Relaxed structures: AgIn2

In AgIn2, one In atom in 16 was replaced by V, Mo or W. All runs used one cell of 24 atoms, in which the atoms and the lattice relaxed.

V substituting for In in AgIn2 (I4/mcm), 1 in 16, spin-polarized, relaxed in r2SCAN:
{"group": "Imm2", "cell": {"a": 9.887, "b": 11.309, "c": 9.491}, "sites": [["Ag", "8e", 0.2392, 0.126, 0.753], ["Ag", "8e", 0.2392, 0.3764, 0.7414], ["In", "2a", 0, 0, 0.1687], ["In", "2a", 0, 0, 0.8556], ["In", "2b", 0, 0.5, 0.8808], ["In", "4c", 0.1514, 0.5, 0.4905], ["In", "4c", 0.1571, 0, 0.4975], ["In", "4d", 0, 0.2445, 0.6403], ["In", "4d", 0, 0.255, 0.3224], ["In", "8e", 0.1521, 0.2618, 0.0033], ["V", "2b", 0, 0.5, 0.2026]]}

V substituting for In in AgIn2 (I4/mcm), 1 in 16, spin-polarized, relaxed in PBEsol:
{"group": "Imm2", "cell": {"a": 9.765, "b": 11.171, "c": 9.424}, "sites": [["Ag", "8e", 0.2416, 0.3763, 0.7432], ["Ag", "8e", 0.2425, 0.1257, 0.7505], ["In", "2a", 0, 0, 0.1627], ["In", "2a", 0, 0, 0.8488], ["In", "2b", 0, 0.5, 0.8828], ["In", "4c", 0.152, 0.5, 0.4917], ["In", "4c", 0.1565, 0, 0.4972], ["In", "4d", 0, 0.2475, 0.645], ["In", "4d", 0, 0.2549, 0.3267], ["In", "8e", 0.1525, 0.2581, 0.0019], ["V", "2b", 0, 0.5, 0.2022]]}

V substituting for In in AgIn2 (I4/mcm), 1 in 16, spin-polarized, relaxed in HSE06:
{"group": "Imm2", "cell": {"a": 9.906, "b": 11.363, "c": 9.569}, "sites": [["Ag", "8e", 0.2419, 0.1263, 0.7514], ["Ag", "8e", 0.2437, 0.3765, 0.7435], ["In", "2a", 0, 0, 0.1627], ["In", "2a", 0, 0, 0.85], ["In", "2b", 0, 0.5, 0.875], ["In", "4c", 0.1526, 0.5, 0.4919], ["In", "4c", 0.1557, 0, 0.4988], ["In", "4d", 0, 0.2483, 0.6467], ["In", "4d", 0, 0.2533, 0.3285], ["In", "8e", 0.1527, 0.2597, 0.002], ["V", "2b", 0, 0.5, 0.1928]]}

Mo substituting for In in AgIn2 (I4/mcm), 1 in 16, spin-polarized, relaxed in r2SCAN:
{"group": "Imm2", "cell": {"a": 9.952, "b": 11.275, "c": 9.477}, "sites": [["Ag", "8e", 0.2312, 0.3769, 0.7412], ["Ag", "8e", 0.2363, 0.1264, 0.7519], ["In", "2a", 0, 0, 0.1728], ["In", "2a", 0, 0, 0.8588], ["In", "2b", 0, 0.5, 0.8965], ["In", "4c", 0.1524, 0.5, 0.4886], ["In", "4c", 0.1598, 0, 0.4949], ["In", "4d", 0, 0.2407, 0.6341], ["In", "4d", 0, 0.2543, 0.3163], ["In", "8e", 0.152, 0.2592, 0.0045], ["Mo", "2b", 0, 0.5, 0.2134]]}

Mo substituting for In in AgIn2 (I4/mcm), 1 in 16, spin-polarized, relaxed in PBEsol:
{"group": "Imm2", "cell": {"a": 9.862, "b": 11.116, "c": 9.359}, "sites": [["Ag", "8e", 0.2341, 0.3767, 0.7413], ["Ag", "8e", 0.2384, 0.1255, 0.7503], ["In", "2a", 0, 0, 0.1681], ["In", "2a", 0, 0, 0.8525], ["In", "2b", 0, 0.5, 0.8988], ["In", "4c", 0.1505, 0.5, 0.4881], ["In", "4c", 0.1578, 0, 0.4938], ["In", "4d", 0, 0.2431, 0.6396], ["In", "4d", 0, 0.2591, 0.3207], ["In", "8e", 0.1521, 0.259, 0.004], ["Mo", "2b", 0, 0.5, 0.2138]]}

Mo substituting for In in AgIn2 (I4/mcm), 1 in 16, spin-polarized, relaxed in HSE06 (doubtful):
{"group": "Imm2", "cell": {"a": 9.958, "b": 11.364, "c": 9.537}, "sites": [["Ag", "8e", 0.2383, 0.1268, 0.7518], ["Ag", "8e", 0.2393, 0.3768, 0.7421], ["In", "2a", 0, 0, 0.1656], ["In", "2a", 0, 0, 0.8534], ["In", "2b", 0, 0.5, 0.8834], ["In", "4c", 0.1529, 0.5, 0.4898], ["In", "4c", 0.1572, 0, 0.4975], ["In", "4d", 0, 0.2465, 0.642], ["In", "4d", 0, 0.2529, 0.3237], ["In", "8e", 0.1516, 0.26, 0.0032], ["Mo", "2b", 0, 0.5, 0.2029]]}

W substituting for In in AgIn2 (I4/mcm), 1 in 16, relaxed in r2SCAN:
{"group": "Imm2", "cell": {"a": 10.005, "b": 11.225, "c": 9.452}, "sites": [["Ag", "8e", 0.2189, 0.3763, 0.7411], ["Ag", "8e", 0.2385, 0.125, 0.7493], ["In", "2a", 0, 0, 0.1781], ["In", "2a", 0, 0, 0.8582], ["In", "2b", 0, 0.5, 0.916], ["In", "4c", 0.1499, 0.5, 0.4876], ["In", "4c", 0.1658, 0, 0.4893], ["In", "4d", 0, 0.2288, 0.6282], ["In", "4d", 0, 0.2602, 0.3152], ["In", "8e", 0.1529, 0.2546, 0.006], ["W", "2b", 0, 0.5, 0.2215]]}

W substituting for In in AgIn2 (I4/mcm), 1 in 16, relaxed in PBEsol:
{"group": "Imm2", "cell": {"a": 9.824, "b": 11.152, "c": 9.366}, "sites": [["Ag", "8e", 0.2323, 0.3766, 0.743], ["Ag", "8e", 0.2409, 0.125, 0.7477], ["In", "2a", 0, 0, 0.1672], ["In", "2a", 0, 0, 0.8485], ["In", "2b", 0, 0.5, 0.9068], ["In", "4c", 0.151, 0.5, 0.49], ["In", "4c", 0.1578, 0, 0.4923], ["In", "4d", 0, 0.2419, 0.6387], ["In", "4d", 0, 0.2588, 0.3212], ["In", "8e", 0.1526, 0.2554, 0.0031], ["W", "2b", 0, 0.5, 0.2178]]}

W substituting for In in AgIn2 (I4/mcm), 1 in 16, relaxed in HSE06:
{"group": "Imm2", "cell": {"a": 10.045, "b": 11.268, "c": 9.496}, "sites": [["Ag", "8e", 0.2214, 0.3767, 0.7422], ["Ag", "8e", 0.2395, 0.1247, 0.7479], ["In", "2a", 0, 0, 0.1732], ["In", "2a", 0, 0, 0.8527], ["In", "2b", 0, 0.5, 0.9194], ["In", "4c", 0.1501, 0.5, 0.4875], ["In", "4c", 0.1622, 0, 0.4893], ["In", "4d", 0, 0.2316, 0.6307], ["In", "4d", 0, 0.2622, 0.3171], ["In", "8e", 0.1534, 0.2537, 0.0054], ["W", "2b", 0, 0.5, 0.2238]]}
